BaSrAlTaO6 (F-43m)

BaSrAlTaO6 was built from Sr2AlTaO6 (Fm-3m) by replacing 50% of the Sr by Ba in an ordered pattern.

Method
The geometry is from r2SCAN (VASP, 520 eV cutoff) under symmetry constraints. Single-point runs followed with the hybrid HSE06 (Quantum ESPRESSO).

Computing times, on virtual CPUs of a shared Intel Xeon server
Method | k-points | One run
r2SCAN (VASP) | 5×5×5 | not given
TPSS (Quantum ESPRESSO) | 5×5×5 | 5.9 min on 4 CPUs
TASK (GPAW) | 5×5×5 | not given
HSE06 (Quantum ESPRESSO) | 3×3×3 | 4.4 min on 8 CPUs
B3LYP (VASP) | 3×3×3 | not given
HSE06+BSE (VASP) | 5×5×5 | not given
One run is the wall time to compute the 10-atom cell from scratch, at fixed geometry with those k-points, plus any analysis of its bands, orbitals and charges, which differs between methods. The time of a method with +BSE in its name includes its semilocal bands and screening, but not the run whose gap it borrows.

For the thermal conductivity, force constants were fitted to randomly displaced supercells, with k-meshes of their own, for the phonons' Boltzmann equation with three-phonon, four-phonon and isotope scattering. The crystal is perfect, ordered and at its 0 K volume, and conduction and scattering by electrons are left out. With r2SCAN or PBEsol, half of about 90 measured crystals came within a fifth and nine in ten within a factor of 2, not counting the softest and most anharmonic, for which no value is given. Heat that tunnels between modes is added, by Wigner's formula. Where no program gave Born charges under r2SCAN, PBEsol's were used, which in eleven tests changed a value by up to 4%. A random alloy can conduct several times less than an ordered one, and tens of times less if its masses differ widely. A learned potential lacks long-range dipole forces, and is typically 10 to 25% from DFT.

Structure
{"space_group": "F-43m (No. 216)", "abc_angstrom": [7.889, 7.889, 7.889], "angles": [90, 90, 90], "sites": [["O", "24f", 0, 0, 0.2465], ["Al", "4a", 0, 0, 0], ["Ba", "4d", 0.25, 0.25, 0.75], ["Sr", "4c", 0.25, 0.25, 0.25], ["Ta", "4b", 0, 0, 0.5]]}

Properties
Property | r2SCAN | HSE06
Band gap (eV) | 4.09 | 5.18
Formation energy (eV/atom) | −3.369 | n/a
Volume per atom (Å³) | 12.27 | n/a
Mean lattice thermal conductivity at 300 K (W/(m K)) | 7.61 | n/a

In r2SCAN the gap is direct; the valence edge is mainly O p; the conduction edge is mainly Ta d. In VASP, PBEsol gives a mean lattice thermal conductivity at 300 K of 7.16 W/(m K) (while in Quantum ESPRESSO it gives 6.47 W/(m K)). The machine-learned potential PET-OMat-S disagrees on the mean lattice thermal conductivity at 300 K, giving 5.36 W/(m K). Excitons were added by the Bethe-Salpeter equation (HSE06+BSE, in VASP), on PBEsol bands moved rigidly to the gap of HSE06. In tests, such excitons' binding energies lay up to 35% above those of published calculations. The ions are held still. In a polar crystal their screening weakens the real binding, at times severalfold if it is well under 1 eV. The equation's k-mesh and limited bands can put its refractive index 5% off, or 10% near the absorption edge. HSE06's gap is often 1 to 3 eV too narrow in a wide-gap crystal, and about 1 eV in a thin film, which puts the excitons too low by as much, and an index up to 15% too high. In HSE06+BSE, the lowest direct exciton's binding energy is 0.76 eV and the mean refractive index at 589 nm is 2.17. The binding energy counts from the smallest direct gap, and that exciton is dark or weak.

Stability
At 0 K, r2SCAN finds no imaginary vibration at the zone centre.